Relaxed structures: InGa2AlO6

A uniaxial stress strained InGa2AlO6 along [1-100]. Positive strain is tensile. The atoms and the rest of the lattice relaxed, so that the only stress is the imposed one.

InGa2AlO6 (R3), -1.5% uniaxial strain along [1-100], relaxed in PBE (VASP):
10
Lattice="-1.449 2.5725 -4.6134 2.929 -0.0099 -4.6287 -1.4487 -2.5917 -4.6242" pbc="T T T"
In 0.037 -0.018 -11.943
Ga 0.01 -0.01 -8.99
O -1.323 -1.129 -8.153
O 1.628 -0.651 -8.152
O -0.243 1.723 -8.149
O 0.089 -1.738 -5.726
O -1.486 0.78 -5.727
O 1.434 0.915 -5.731
Al 0.018 -0.009 -4.831
Ga -0.007 -0.008 -1.931

InGa2AlO6 (R3), -3% uniaxial strain along [1-100], relaxed in PBE (VASP):
10
Lattice="-1.4176 2.5775 -4.6218 2.8945 -0.0218 -4.6525 -1.4158 -2.6182 -4.6451" pbc="T T T"
In 0.073 -0.042 -11.984
Ga 0.02 -0.022 -9.03
O -1.282 -1.161 -8.186
O 1.619 -0.675 -8.183
O -0.215 1.711 -8.179
O 1.422 0.905 -5.756
O 0.098 -1.762 -5.747
O -1.45 0.77 -5.746
Al 0.035 -0.019 -4.845
Ga -0.015 -0.017 -1.941

InGa2AlO6 (R3), -4.5% uniaxial strain along [1-100], relaxed in PBE (VASP):
10
Lattice="-1.3868 2.5815 -4.6322 2.8599 -0.0354 -4.6785 -1.3826 -2.6454 -4.6691" pbc="T T T"
In 0.109 -0.068 -12.03
Ga 0.03 -0.037 -9.074
O -1.242 -1.195 -8.225
O 1.611 -0.702 -8.219
O -0.185 1.695 -8.215
O 0.106 -1.787 -5.773
O -1.414 0.761 -5.768
O 1.41 0.894 -5.782
Al 0.051 -0.031 -4.861
Ga -0.023 -0.025 -1.952

InGa2AlO6 (R3), -4.5% uniaxial strain along [1-100], other dimensions held, relaxed in PBE (VASP):
10
Lattice="-1.4149 2.5661 -4.6068 2.8297 0 -4.6068 -1.4149 -2.5661 -4.6068" pbc="T T T"
In 0.021 0.018 -11.903
Ga -0.018 0.012 -8.981
O -1.29 -1.116 -8.121
O 1.551 -0.626 -8.11
O -0.251 1.721 -8.122
O 0.068 -1.711 -5.695
O -1.449 0.788 -5.711
O 1.374 0.925 -5.711
Al 0.013 0 -4.811
Ga -0.02 -0.011 -1.938
